Relaxed structures: TaNbO5

In TaNbO5, one Ta atom in 4 (5-fold site) was replaced by Mo, Sn or Hf. All runs used one cell of 28 atoms, in which the atoms and the lattice relaxed.

Mo substituting for Ta (5-fold site) in TaNbO5 (Pmm2), 1 in 4, spin-polarized, relaxed in PBE (VASP):
28
Lattice="-3.8327 0 -6.244 3.8327 0 -6.244 0 -7.4075 0" pbc="T T T"
O 0 0 -11.745
O 0 -5.176 -10.359
O 0 -2.232 -10.359
Ta 0 0 -9.558
Mo 0 -3.704 -9.237
O -1.88 -3.704 -9.1
O 1.88 -3.704 -9.1
O 0 -6.18 -8.032
O 0 -1.227 -8.032
O 0 -3.704 -7.221
Nb 0 -5.523 -6.264
Nb 0 -1.885 -6.264
O -1.922 -5.314 -6.072
O 1.922 -5.314 -6.072
O -1.922 -2.094 -6.072
O 1.922 -2.094 -6.072
O 0 0 -5.527
O 0 -5.257 -4.119
O 0 -2.15 -4.119
O -1.922 0 -3.539
O 1.922 0 -3.539
Ta 0 0 -3.424
Ta 0 -3.704 -2.948
O 0 -6.182 -1.803
O 0 -1.226 -1.803
O 0 -3.704 -0.937
Nb 0 -5.566 -0.052
Nb 0 -1.841 -0.052

Sn substituting for Ta (5-fold site) in TaNbO5 (Pmm2), 1 in 4, spin-polarized, relaxed in PBE (VASP):
28
Lattice="-3.867 0 -6.227 3.867 0 -6.227 0 -7.4685 0" pbc="T T T"
O 0 0 -11.791
O 0 -5.416 -10.392
O 0 -2.053 -10.392
Ta 0 0 -9.637
Sn 0 -3.734 -9.166
O -1.966 -3.734 -9.028
O 1.966 -3.734 -9.028
O 0 -6.248 -8.012
O 0 -1.221 -8.012
O 0 -3.734 -7.019
Nb 0 -5.605 -6.263
Nb 0 -1.863 -6.263
O -1.935 -5.406 -6.089
O 1.935 -5.406 -6.089
O -1.935 -2.063 -6.089
O 1.935 -2.063 -6.089
O 0 0 -5.477
O 0 -5.27 -4.151
O 0 -2.199 -4.151
O -1.927 0 -3.508
O 1.927 0 -3.508
Ta 0 0 -3.35
Ta 0 -3.734 -2.954
O 0 -6.206 -1.812
O 0 -1.262 -1.812
O 0 -3.734 -0.87
Nb 0 -5.591 -0.012
Nb 0 -1.877 -0.012

Hf substituting for Ta (5-fold site) in TaNbO5 (Pmm2), 1 in 4, spin-polarized, relaxed in PBE (VASP):
28
Lattice="-3.8764 0 -6.2454 3.8764 0 -6.2454 0 -7.42 0" pbc="T T T"
O 0 0 -11.815
O 0 -5.314 -10.449
O 0 -2.106 -10.449
Ta 0 0 -9.699
Hf 0 -3.71 -9.152
O -1.988 -3.71 -8.936
O 1.988 -3.71 -8.936
O 0 -6.159 -8.087
O 0 -1.261 -8.087
O 0 -3.71 -6.992
Nb 0 -5.58 -6.298
Nb 0 -1.84 -6.298
O -1.936 -5.415 -6.124
O 1.936 -5.415 -6.124
O -1.936 -2.005 -6.124
O 1.936 -2.005 -6.124
O 0 0 -5.489
O 0 -5.216 -4.19
O 0 -2.204 -4.19
O -1.936 0 -3.522
O 1.936 0 -3.522
Ta 0 0 -3.345
Ta 0 -3.71 -2.984
O 0 -6.152 -1.834
O 0 -1.268 -1.834
O 0 -3.71 -0.832
Nb 0 -5.543 -0.009
Nb 0 -1.877 -0.009
